Relaxed structures: AlBNAs

Hydrostatic pressure was applied to AlBNAs. The atoms and the lattice relaxed at each pressure.

AlBNAs (R3m), unstable to distortion according to a learned potential, relaxed in r2SCAN+rVV10 (VASP):
{"group": "R3m", "cell": {"a": 2.984, "c": 39.672}, "sites": [["Al", "3a", 0, 0, 0.7158], ["Al", "3a", 0, 0, 0.985], ["As", "3a", 0, 0, 0.2057], ["As", "3a", 0, 0, 0.4651], ["B", "3a", 0, 0, 0.2582], ["B", "3a", 0, 0, 0.5164], ["N", "3a", 0, 0, 0.6672], ["N", "3a", 0, 0, 0.9366]]}

AlBNAs (R3m), unstable to distortion according to a learned potential, relaxed in rev-vdW-DF2 (VASP):
{"group": "R3m", "cell": {"a": 2.997, "c": 39.656}, "sites": [["Al", "3a", 0, 0, 0.0145], ["Al", "3a", 0, 0, 0.2832], ["As", "3a", 0, 0, 0.5361], ["As", "3a", 0, 0, 0.7946], ["B", "3a", 0, 0, 0.4844], ["B", "3a", 0, 0, 0.7416], ["N", "3a", 0, 0, 0.0634], ["N", "3a", 0, 0, 0.3322]]}

AlBNAs (R3m), at 0.5 GPa, relaxed in r2SCAN+rVV10 (VASP):
{"group": "R3m", "cell": {"a": 2.981, "c": 39.49}, "sites": [["Al", "3a", 0, 0, 0.7163], ["Al", "3a", 0, 0, 0.9853], ["As", "3a", 0, 0, 0.2055], ["As", "3a", 0, 0, 0.4647], ["B", "3a", 0, 0, 0.2582], ["B", "3a", 0, 0, 0.5161], ["N", "3a", 0, 0, 0.6675], ["N", "3a", 0, 0, 0.9366]]}

AlBNAs (R3m), at 0.5 GPa, relaxed in rev-vdW-DF2 (VASP):
{"group": "R3m", "cell": {"a": 2.993, "c": 39.501}, "sites": [["Al", "3a", 0, 0, 0.7172], ["Al", "3a", 0, 0, 0.9857], ["As", "3a", 0, 0, 0.2052], ["As", "3a", 0, 0, 0.4636], ["B", "3a", 0, 0, 0.2584], ["B", "3a", 0, 0, 0.5154], ["N", "3a", 0, 0, 0.668], ["N", "3a", 0, 0, 0.9366]]}

AlBNAs (R3m), at 1 GPa, relaxed in r2SCAN+rVV10 (VASP):
{"group": "R3m", "cell": {"a": 2.978, "c": 39.354}, "sites": [["Al", "3a", 0, 0, 0.7166], ["Al", "3a", 0, 0, 0.9854], ["As", "3a", 0, 0, 0.2053], ["As", "3a", 0, 0, 0.4643], ["B", "3a", 0, 0, 0.2582], ["B", "3a", 0, 0, 0.5159], ["N", "3a", 0, 0, 0.6677], ["N", "3a", 0, 0, 0.9366]]}

AlBNAs (R3m), at 1 GPa, relaxed in rev-vdW-DF2 (VASP):
{"group": "R3m", "cell": {"a": 2.989, "c": 39.363}, "sites": [["Al", "3a", 0, 0, 0.7176], ["Al", "3a", 0, 0, 0.9858], ["As", "3a", 0, 0, 0.2051], ["As", "3a", 0, 0, 0.4632], ["B", "3a", 0, 0, 0.2584], ["B", "3a", 0, 0, 0.5152], ["N", "3a", 0, 0, 0.6682], ["N", "3a", 0, 0, 0.9366]]}

AlBNAs (R3m), at 2 GPa, relaxed in r2SCAN+rVV10 (VASP):
{"group": "R3m", "cell": {"a": 2.972, "c": 39.101}, "sites": [["Al", "3a", 0, 0, 0.7172], ["Al", "3a", 0, 0, 0.9857], ["As", "3a", 0, 0, 0.2051], ["As", "3a", 0, 0, 0.4637], ["B", "3a", 0, 0, 0.2582], ["B", "3a", 0, 0, 0.5155], ["N", "3a", 0, 0, 0.6681], ["N", "3a", 0, 0, 0.9366]]}

AlBNAs (R3m), at 2 GPa, relaxed in rev-vdW-DF2 (VASP):
{"group": "R3m", "cell": {"a": 2.983, "c": 39.117}, "sites": [["Al", "3a", 0, 0, 0.0139], ["Al", "3a", 0, 0, 0.2819], ["As", "3a", 0, 0, 0.5374], ["As", "3a", 0, 0, 0.7951], ["B", "3a", 0, 0, 0.4852], ["B", "3a", 0, 0, 0.7416], ["N", "3a", 0, 0, 0.0634], ["N", "3a", 0, 0, 0.3314]]}
